Relaxed structures from a DFT study of Nb on Si's site in ZrSiO4 (I41/amd)

They can include metastable forms and reference structures, such as a clean host or a free molecule. Learned potentials proposed many of the starting structures, and made any amorphous part.

A periodic cell (NbO64Si15Zr16, atomic moments summing to 0.8 μB), relaxed in r2SCAN:
96
Lattice="6.6226 -6.6226 5.988 6.6226 6.6226 5.988 -6.6226 -6.6226 5.988" pbc="T T T"
O 1.202 -1.611 2.65
O -1.231 -1.628 2.682
Si -0.002 -1.645 3.739
Zr 3.351 1.664 3.806
O 3.297 -2.862 4.162
O 3.309 -0.427 4.183
O 0.002 -2.876 4.8
O 0.044 -0.439 4.831
Zr -0.004 -4.967 5.241
Si 3.31 -1.653 5.241
O -4.533 -5.017 5.652
O -2.096 -4.974 5.682
O 2.087 -4.961 5.681
O 4.525 -4.919 5.653
O 4.549 1.657 5.691
O 2.105 1.641 5.768
O 2.101 -1.666 6.321
O 4.536 -1.653 6.3
Si -3.327 -4.97 6.743
Si 3.318 -4.965 6.744
Zr 0.004 -1.67 6.721
Zr 6.627 -1.611 6.676
Zr 6.61 4.923 6.677
Si 3.342 1.65 6.786
O 6.47 -6.283 6.926
O 6.769 -3.65 6.926
O -0.004 -6.182 7.147
O -0.003 -3.753 7.147
O 6.621 0.444 7.173
O 6.616 2.868 7.174
O -3.362 -6.174 7.833
O 3.333 -6.194 7.801
O 3.351 -3.762 7.833
O -3.344 -3.741 7.801
O 3.363 0.423 7.842
O 3.349 2.873 7.847
Zr -3.33 -8.265 8.235
Zr 3.309 -8.277 8.235
Si -0.004 -4.967 8.222
Nb 6.618 -4.966 8.235
Zr 3.321 -1.67 8.235
Si 6.619 1.656 8.249
O -1.236 -8.221 8.628
O 1.214 -8.238 8.624
O -1.222 -1.698 8.623
O 1.227 -1.711 8.628
O 5.412 -1.7 8.637
O 7.845 -1.683 8.67
O -1.217 -4.965 9.296
O 1.208 -4.97 9.297
O 5.404 1.655 9.324
O 7.833 1.656 9.323
O 5.302 -5.118 9.543
O 7.934 -4.819 9.545
Si -0.01 -8.243 9.684
Si 0.001 -1.691 9.685
Si 6.616 -1.667 9.727
Zr 9.916 1.663 9.75
Zr 3.262 -4.975 9.794
Zr 3.322 1.647 9.75
O 3.318 -0.45 10.15
O 3.296 -9.505 10.17
O 3.273 -7.065 10.158
O 3.304 -2.885 10.17
O 9.964 -2.869 10.157
O 9.942 -0.429 10.17
O -0.019 -9.48 10.703
O 0.009 -0.454 10.704
O -0.003 -7.036 10.779
O -0.006 -2.898 10.779
O 6.569 -2.874 10.817
O 6.613 -0.436 10.789
Zr -0.004 -11.59 11.132
Si 3.306 -8.278 11.229
Zr -0.005 -4.967 11.229
Si 3.304 -1.659 11.229
Si 9.931 -1.657 11.229
Zr 6.618 -4.968 11.327
O 2.065 -4.968 11.679
O 4.508 -4.954 11.754
O 4.533 -8.268 12.288
O 2.094 -8.245 12.301
O 2.078 -1.659 12.288
O 8.703 -1.668 12.288
O 11.143 -1.69 12.301
O 4.513 -1.645 12.308
Zr 6.61 -1.642 12.708
Si 3.272 -4.962 12.774
O 6.62 -6.199 13.174
O 6.616 -3.735 13.174
O 3.265 -6.185 13.834
O 3.251 -3.736 13.831
Zr 3.305 -8.281 14.223
Si 6.618 -4.967 14.223
O 5.386 -4.965 15.273
O 7.851 -4.969 15.272
